AgFeAs (P4/nmm)

The starting structure is that of NaMnAs (P4/nmm), with Na replaced by Ag and Mn replaced by Fe.

We optimised the atoms and lattice with plane-wave PBE in Quantum ESPRESSO, keeping the symmetry. For comparison we relaxed it with the machine-learned potential MACE-MPA-0 and LDA (VASP).

Computing times, on virtual CPUs of a shared server
Method | k-points | One run
PBE (Quantum ESPRESSO) | 10×10×6 | 80 s on 8 CPUs
LDA (VASP) | 10×10×6 | not given
r2SCAN (GPAW) | 10×10×6 | not given
MACE-MPA-0 | n/a | under 1 s on 1 CPU
One run is the wall time to compute the 6-atom cell from scratch, at fixed geometry with those k-points, plus any analysis of its bands, orbitals and charges, which differs between methods.

The density of states is a broadened average over interpolated bands, and can be 20% or more from the value at the Fermi level itself. The orbitals' densities at the program's own Fermi level add up to more than the PBE density of states. Two such values in three are over 10% too low, and some by half. The properties listed below are for a state with no moment on Fe.

{"space_group": "P4/nmm (No. 129, origin choice 1)", "abc_angstrom": [3.908, 3.908, 6.119], "angles": [90, 90, 90], "sites": [["Fe", "2a", 0, 0, 0], ["As", "2c", 0.5, 0, 0.214], ["Ag", "2c", 0, 0.5, 0.3538]]}

Property | Method and value
Formation energy (eV/atom) | PBE gives 0.027, MACE-MPA-0 gives −0.019, LDA gives −0.101
Volume per atom (Å³) | PBE gives 15.58, MACE-MPA-0 gives 15.43, LDA gives 14.36
Bulk modulus (GPa) | MACE-MPA-0 gives 110
Density of states at E_F (states/eV per atom) | PBE gives 0.45, LDA gives 0.42
Shear modulus (GPa) | MACE-MPA-0 gives 29
Debye temperature from elasticity (K) | MACE-MPA-0 gives 247
Highest phonon at Γ (cm⁻¹) | MACE-MPA-0 gives 224

It has no band gap in PBE, and the states at the Fermi level are mainly Fe d. Local-orbital PBE in the program SIESTA disagrees on the highest TO phonon at Γ, giving 292 cm⁻¹.

At 0 K, local-orbital PBE in the program SIESTA finds no imaginary vibration at the zone centre. In PBE it is unstable against its elements.